Relaxed structures: ZrF4

In ZrF4, one Zr atom in 8 was replaced by Ti, Ta or Bi. All runs used one cell of 40 atoms, in which the atoms and the lattice relaxed.

ZrF4 (I41/amd), relaxed in r2SCAN+D3(BJ):
{"group": "I4_1/amd", "origin": 2, "cell": {"a": 6.524, "c": 5.629}, "sites": [["F", "16h", 0, 0.0601, 0.1937], ["Zr", "4a", 0, 0.25, 0.875]]}

Ti substituting for Zr in ZrF4 (I41/amd), 1 in 8, relaxed in HSE06:
{"group": "I-42m", "cell": {"a": 9.146, "c": 11.56}, "sites": [["F", "8i", 0.0922, 0.0922, 0.8473], ["F", "8i", 0.0955, 0.0955, 0.3453], ["F", "8i", 0.1434, 0.1434, 0.0352], ["F", "8i", 0.1581, 0.1581, 0.5311], ["F", "16j", 0.0929, 0.404, 0.907], ["F", "16j", 0.1539, 0.3423, 0.7196], ["Ti", "2a", 0, 0, 0], ["Zr", "2b", 0, 0, 0.5], ["Zr", "4d", 0, 0.5, 0.25], ["Zr", "8i", 0.2467, 0.2467, 0.8762]]}

Ti substituting for Zr in ZrF4 (I41/amd), 1 in 8, relaxed in PBEsol:
{"group": "I-42m", "cell": {"a": 9.122, "c": 11.436}, "sites": [["F", "8i", 0.0913, 0.0913, 0.8462], ["F", "8i", 0.0952, 0.0952, 0.3438], ["F", "8i", 0.1448, 0.1448, 0.036], ["F", "8i", 0.1584, 0.1584, 0.5327], ["F", "16j", 0.0924, 0.4046, 0.9085], ["F", "16j", 0.1542, 0.3415, 0.7182], ["Ti", "2a", 0, 0, 0], ["Zr", "2b", 0, 0, 0.5], ["Zr", "4d", 0, 0.5, 0.25], ["Zr", "8i", 0.2466, 0.2466, 0.8765]]}

Ti substituting for Zr in ZrF4 (I41/amd), 1 in 8, relaxed in r2SCAN:
{"group": "I-42m", "cell": {"a": 9.158, "c": 11.343}, "sites": [["F", "8i", 0.0916, 0.0916, 0.8453], ["F", "8i", 0.0958, 0.0958, 0.3426], ["F", "8i", 0.1441, 0.1441, 0.0372], ["F", "8i", 0.1579, 0.1579, 0.5338], ["F", "16j", 0.0929, 0.404, 0.9097], ["F", "16j", 0.1536, 0.342, 0.717], ["Ti", "2a", 0, 0, 0], ["Zr", "2b", 0, 0, 0.5], ["Zr", "4d", 0, 0.5, 0.25], ["Zr", "8i", 0.2465, 0.2465, 0.8765]]}

Ti substituting for Zr in ZrF4 (I41/amd), 1 in 8, relaxed in r2SCAN+D3(BJ):
{"group": "I-42m", "cell": {"a": 9.146, "c": 11.253}, "sites": [["F", "8i", 0.0916, 0.0916, 0.8445], ["F", "8i", 0.0959, 0.0959, 0.3417], ["F", "8i", 0.1442, 0.1442, 0.0379], ["F", "8i", 0.1577, 0.1577, 0.5346], ["F", "16j", 0.093, 0.404, 0.9104], ["F", "16j", 0.1536, 0.342, 0.7162], ["Ti", "2a", 0, 0, 0], ["Zr", "2b", 0, 0, 0.5], ["Zr", "4d", 0, 0.5, 0.25], ["Zr", "8i", 0.2466, 0.2466, 0.8765]]}

Ta substituting for Zr in ZrF4 (I41/amd), 1 in 8, spin-polarized, relaxed in HSE06:
{"group": "I-42m", "cell": {"a": 9.216, "c": 11.505}, "sites": [["F", "8i", 0.0909, 0.0909, 0.8489], ["F", "8i", 0.0959, 0.0959, 0.3439], ["F", "8i", 0.1549, 0.1549, 0.5322], ["F", "8i", 0.1559, 0.1559, 0.0329], ["F", "16j", 0.0944, 0.4053, 0.407], ["F", "16j", 0.1517, 0.3407, 0.7201], ["Ta", "2a", 0, 0, 0], ["Zr", "2b", 0, 0, 0.5], ["Zr", "4d", 0, 0.5, 0.25], ["Zr", "8i", 0.2489, 0.2489, 0.8774]]}

Ta substituting for Zr in ZrF4 (I41/amd), 1 in 8, spin-polarized, relaxed in PBEsol:
{"group": "I-42m", "cell": {"a": 9.191, "c": 11.391}, "sites": [["F", "8i", 0.0905, 0.0905, 0.8479], ["F", "8i", 0.0951, 0.0951, 0.3425], ["F", "8i", 0.1555, 0.1555, 0.0341], ["F", "8i", 0.1556, 0.1556, 0.5334], ["F", "16j", 0.0937, 0.4057, 0.4082], ["F", "16j", 0.1522, 0.3401, 0.7186], ["Ta", "2a", 0, 0, 0], ["Zr", "2b", 0, 0, 0.5], ["Zr", "4d", 0, 0.5, 0.25], ["Zr", "8i", 0.2491, 0.2491, 0.8772]]}

Ta substituting for Zr in ZrF4 (I41/amd), 1 in 8, spin-polarized, relaxed in r2SCAN:
{"group": "I-42m", "cell": {"a": 9.227, "c": 11.298}, "sites": [["F", "8i", 0.0909, 0.0909, 0.8465], ["F", "8i", 0.096, 0.096, 0.3413], ["F", "8i", 0.155, 0.155, 0.5347], ["F", "8i", 0.1554, 0.1554, 0.0356], ["F", "16j", 0.0945, 0.4054, 0.4095], ["F", "16j", 0.1516, 0.3405, 0.7175], ["Ta", "2a", 0, 0, 0], ["Zr", "2b", 0, 0, 0.5], ["Zr", "4d", 0, 0.5, 0.25], ["Zr", "8i", 0.2488, 0.2488, 0.8774]]}

Ta substituting for Zr in ZrF4 (I41/amd), 1 in 8, spin-polarized, relaxed in r2SCAN+D3(BJ):
{"group": "I-42m", "cell": {"a": 9.215, "c": 11.209}, "sites": [["F", "8i", 0.091, 0.091, 0.8457], ["F", "8i", 0.096, 0.096, 0.3404], ["F", "8i", 0.1549, 0.1549, 0.5354], ["F", "8i", 0.1554, 0.1554, 0.0363], ["F", "16j", 0.0946, 0.4054, 0.4103], ["F", "16j", 0.1515, 0.3406, 0.7167], ["Ta", "2a", 0, 0, 0], ["Zr", "2b", 0, 0, 0.5], ["Zr", "4d", 0, 0.5, 0.25], ["Zr", "8i", 0.2488, 0.2488, 0.8773]]}

Bi substituting for Zr in ZrF4 (I41/amd), 1 in 8, spin-polarized, relaxed in HSE06:
{"group": "I-42m", "cell": {"a": 9.287, "c": 11.667}, "sites": [["Bi", "2a", 0, 0, 0], ["F", "8i", 0.0927, 0.0927, 0.3439], ["F", "8i", 0.1012, 0.1012, 0.8365], ["F", "8i", 0.154, 0.154, 0.5289], ["F", "8i", 0.1621, 0.1621, 0.0272], ["F", "16j", 0.0934, 0.4029, 0.4034], ["F", "16j", 0.1493, 0.3405, 0.2178], ["Zr", "2b", 0, 0, 0.5], ["Zr", "4d", 0, 0.5, 0.25], ["Zr", "8i", 0.2464, 0.2464, 0.371]]}

Bi substituting for Zr in ZrF4 (I41/amd), 1 in 8, spin-polarized, relaxed in PBEsol:
{"group": "I-42m", "cell": {"a": 9.265, "c": 11.56}, "sites": [["Bi", "2a", 0, 0, 0], ["F", "8i", 0.0921, 0.0921, 0.3427], ["F", "8i", 0.1009, 0.1009, 0.8347], ["F", "8i", 0.1544, 0.1544, 0.5303], ["F", "8i", 0.164, 0.164, 0.0283], ["F", "16j", 0.0927, 0.4031, 0.4046], ["F", "16j", 0.1498, 0.34, 0.2164], ["Zr", "2b", 0, 0, 0.5], ["Zr", "4d", 0, 0.5, 0.25], ["Zr", "8i", 0.2462, 0.2462, 0.371]]}

Bi substituting for Zr in ZrF4 (I41/amd), 1 in 8, spin-polarized, relaxed in r2SCAN:
{"group": "I-42m", "cell": {"a": 9.302, "c": 11.443}, "sites": [["Bi", "2a", 0, 0, 0], ["F", "8i", 0.0927, 0.0927, 0.3414], ["F", "8i", 0.1012, 0.1012, 0.8339], ["F", "8i", 0.154, 0.154, 0.5318], ["F", "8i", 0.1626, 0.1626, 0.0302], ["F", "16j", 0.0934, 0.4027, 0.4062], ["F", "16j", 0.1495, 0.3408, 0.2153], ["Zr", "2b", 0, 0, 0.5], ["Zr", "4d", 0, 0.5, 0.25], ["Zr", "8i", 0.2464, 0.2464, 0.3713]]}

Bi substituting for Zr in ZrF4 (I41/amd), 1 in 8, spin-polarized, relaxed in r2SCAN+D3(BJ):
{"group": "I-42m", "cell": {"a": 9.292, "c": 11.339}, "sites": [["Bi", "2a", 0, 0, 0], ["F", "8i", 0.0928, 0.0928, 0.3406], ["F", "8i", 0.1013, 0.1013, 0.833], ["F", "8i", 0.1539, 0.1539, 0.5328], ["F", "8i", 0.1625, 0.1625, 0.0312], ["F", "16j", 0.0935, 0.4027, 0.4072], ["F", "16j", 0.1493, 0.3409, 0.2144], ["Zr", "2b", 0, 0, 0.5], ["Zr", "4d", 0, 0.5, 0.25], ["Zr", "8i", 0.2464, 0.2464, 0.3715]]}
